Crystal record: Zr3Co6AlIn2 (Immm)

Zr3Co6AlIn2 was built from ZrCo2Al (Fm-3m) by replacing 66.7% of the Al by In in an ordered pattern.

r2SCAN: meta-GGA DFT, gave the structure
HSE06: hybrid DFT, relaxed for itself
PBEsol: plane-wave DFT, relaxed for itself

Computing times, on virtual CPUs of a shared AMD EPYC server
Method | k-points | One run
r2SCAN | 8×8×8 | 3.1 min on 2 CPUs
PBEsol | 8×8×8 | 90 s on 2 CPUs
HSE06 | 8×8×8 | 3.5 min on 16 CPUs
PBEsol+DMFT (w2dynamics) | 8×8×8 | not given
One run is the wall time to compute the 12-atom cell from scratch, at fixed geometry with those k-points, plus any analysis of its bands, orbitals and charges, which differs between methods. DMFT's k-points and times are for primitive cells, which can have fewer atoms, and one run covers its bands and all the iterations of its loop.

r2SCAN tends to overstate a metal's moments. HSE06 tends to make a metal's bands too wide and its moments too large, so a GGA is often nearer to measurement. The density of states is a broadened average over interpolated bands, and can be 20% or more from the value at the Fermi level itself. The spins were started parallel, and another order may lie lower.

data_Zr3Co6AlIn2
_symmetry_space_group_name_H-M 'Immm'
_symmetry_Int_Tables_number 71
_cell_length_a 4.368
_cell_length_b 6.191
_cell_length_c 13.112
_cell_angle_alpha 90
_cell_angle_beta 90
_cell_angle_gamma 90
loop_
_atom_site_label
_atom_site_fract_x
_atom_site_fract_y
_atom_site_fract_z
In1 0.5 0 0.1661
Al1 0 0.5 0
Co1 0 0.2586 0.1606
Co2 0 0.2351 0.5
Zr1 0 0 0.3335
Zr2 0 0 0

At 0 K, r2SCAN finds no imaginary vibration at the zone centre.

Property | Method and value
Formation energy (eV/atom) | r2SCAN gives −0.343, PBEsol gives −0.381
Spin moment per atom (μB) | r2SCAN gives 0.26, HSE06 gives 0.77, PBEsol gives 0.25
Volume per atom (Å³) | r2SCAN gives 14.78, PBEsol gives 14.36
Bulk modulus (GPa) | PBEsol gives 171
Density of states within 0.4 eV of E_F (states/eV per atom) | r2SCAN gives 0.63, HSE06 gives 0.38, PBEsol gives 0.62
Shear modulus (GPa) | PBEsol gives 82

It has no band gap in r2SCAN. It has none in HSE06 either. Dynamical mean-field theory (PBEsol+DMFT in w2dynamics; U = 7.3 eV and J = 0.88 eV on Co d) describes the paramagnet at 600 K. Such results depend on U and J. The paramagnet is a Fermi liquid. It has a mass enhancement of 2.0 and no large unscreened d moment.